Relaxed structures: CsAuCl3

In CsAuCl3, one Au atom in 6 (4-fold site) was replaced by Zn or Pt. All runs used one cell of 30 atoms, in which the atoms and the lattice relaxed.

CsAuCl3 (I4/mmm), relaxed in PBE (VASP):
{"group": "I4/mmm", "cell": {"a": 7.623, "c": 11.289}, "sites": [["Au", "2a", 0, 0, 0], ["Au", "2b", 0, 0, 0.5], ["Cl", "4e", 0, 0, 0.2957], ["Cl", "8h", 0.2175, 0.2175, 0], ["Cs", "4d", 0, 0.5, 0.25]]}

Zn substituting for Au (4-fold site) in CsAuCl3 (I4/mmm), 1 in 6, spin-polarized, relaxed in PBE (VASP):
30
Lattice="-0.0509 7.6765 -0.0016 7.6765 -0.0509 0.0016 -3.8163 -3.8092 -16.6319" pbc="T T T"
Cl -2.449 -2.213 -16.618
Cl -1.918 1.915 -16.552
Cl 2.21 2.446 -16.618
Zn -3.561 3.558 -16.533
Cl -0.035 0.032 -14.273
Cs 3.771 -0.089 -13.913
Cs 0.035 3.903 -13.914
Cl 3.829 3.794 -13.545
Au 3.849 3.774 -11.228
Cl -1.648 -1.675 -11.088
Cl 1.671 -1.673 -11.088
Au 0.012 -0.015 -11.09
Cl -1.643 1.64 -11.075
Cl 1.672 1.645 -11.088
Cl 3.841 3.781 -8.928
Cs 3.853 -0.042 -8.317
Cs -0.012 3.821 -8.319
Cl 0.012 -0.014 -7.749
Cl 2.157 2.145 -5.569
Au 3.817 3.805 -5.568
Cl 2.162 5.461 -5.607
Cl 5.478 5.466 -5.569
Cl 5.476 2.147 -5.545
Au 0.027 -0.03 -5.448
Cl 0.025 -0.028 -3.137
Cs 3.878 0.048 -2.729
Cs -0.101 3.796 -2.73
Cl 3.696 3.927 -2.36
Cl 5.535 2.088 -0.058
Au 3.796 3.826 -0.003

Pt substituting for Au (4-fold site) in CsAuCl3 (I4/mmm), 1 in 6, spin-polarized, relaxed in PBE (VASP) (doubtful):
{"group": "I4/mmm", "cell": {"a": 7.591, "c": 33.665}, "sites": [["Au", "2b", 0, 0, 0.5], ["Au", "4e", 0, 0, 0.1659], ["Au", "4e", 0, 0, 0.3337], ["Cl", "4e", 0, 0, 0.0974], ["Cl", "4e", 0, 0, 0.2347], ["Cl", "4e", 0, 0, 0.4314], ["Cl", "8h", 0.2157, 0.2157, 0], ["Cl", "16m", 0.2189, 0.2189, 0.3336], ["Cs", "4d", 0, 0.5, 0.25], ["Cs", "8g", 0, 0.5, 0.0803], ["Pt", "2a", 0, 0, 0]]}

Pt substituting for Au (4-fold site) in CsAuCl3 (I4/mmm), 1 in 6, spin-polarized, relaxed in r2SCAN (VASP) (doubtful):
{"group": "I4/mmm", "cell": {"a": 7.404, "c": 32.218}, "sites": [["Au", "2b", 0, 0, 0.5], ["Au", "4e", 0, 0, 0.163], ["Au", "4e", 0, 0, 0.3341], ["Cl", "4e", 0, 0, 0.0908], ["Cl", "4e", 0, 0, 0.2353], ["Cl", "4e", 0, 0, 0.4285], ["Cl", "8h", 0.2227, 0.2227, 0], ["Cl", "16m", 0.2245, 0.2245, 0.3341], ["Cs", "4d", 0, 0.5, 0.25], ["Cs", "8g", 0, 0.5, 0.0797], ["Pt", "2a", 0, 0, 0]]}
